Relaxed structures: WReS2Se2

In WReS2Se2, every W atom was replaced by Ti or Nb. Each began in the structure of WReS2Se2, and the atoms and the lattice relaxed within its symmetry.

TiReS2Se2 (R3m), held on the lattice of WReS2Se2, relaxed in PBE+D3(BJ) (VASP):
{"group": "R3m", "cell": {"a": 3.189, "c": 37.704}, "sites": [["Re", "3a", 0, 0, 0.999], ["S", "3a", 0, 0, 0.2925], ["S", "3a", 0, 0, 0.7902], ["Se", "3a", 0, 0, 0.3797], ["Se", "3a", 0, 0, 0.876], ["Ti", "3a", 0, 0, 0.4965]]}
